Ti4Ni7Ge6 (Im-3m)

This crystal was derived from Ti4Co7Ge6 (Im-3m) by replacing Co by Ni.

The geometry is from PBEsol (Quantum ESPRESSO, 45 Ry cutoff) under symmetry constraints. Values from the machine-learned potential PET-OMat-S follow a separate relaxation.

Computing times, on virtual CPUs of a shared server
Method | k-points | One run
PBEsol (Quantum ESPRESSO) | 6×6×6 | 4.8 min on 16 CPUs
PET-OMat-S | n/a | under 1 s on 1 CPU
One run is the wall time to compute the 17-atom cell from scratch, at fixed geometry with those k-points, plus any analysis of its bands, orbitals and charges, which differs between methods.

The density of states is a broadened average over interpolated bands, and can be 20% or more from the value at the Fermi level itself. The orbitals' densities at the program's own Fermi level add up to more than the PBEsol density of states. Two such values in three are over 10% too low, and some by half. The spins were started parallel, and another order may lie lower.

Property | Method and value
Formation energy (eV/atom) | PBEsol gives −0.574, PET-OMat-S gives −0.512
Volume per atom (Å³) | PBEsol gives 13.04, PET-OMat-S gives 13.51
Bulk modulus (GPa) | PET-OMat-S gives 154
Density of states within 0.4 eV of E_F (states/eV per atom) | PBEsol gives 0.89

It has no band gap in PBEsol, and the states at the Fermi level are mainly Ni d and Ti d. PBEsol in the program GPAW has no result, as it didn't converge within the allowed steps.

At 0 K, PET-OMat-S finds no imaginary vibration at the zone centre.

The crystal is cubic (Im-3m). Its primitive cell in fractional coordinates:
a, b, c = 6.604, 6.604, 6.604 Å; α, β, γ = 109.47°, 109.47°, 109.47°
Ti 0.5 0 0
Ti 0 0 0.5
Ti 0 0.5 0
Ti 0.5 0.5 0.5
Ni 0 0 0
Ni 0.25 0.5 0.75
Ni 0.75 0.5 0.25
Ni 0.75 0.25 0.5
Ni 0.25 0.75 0.5
Ni 0.5 0.75 0.25
Ni 0.5 0.25 0.75
Ge 0.311 0 0.311
Ge 0.689 0 0.689
Ge 0.311 0.311 0
Ge 0.689 0.689 0
Ge 0 0.311 0.311
Ge 0 0.689 0.689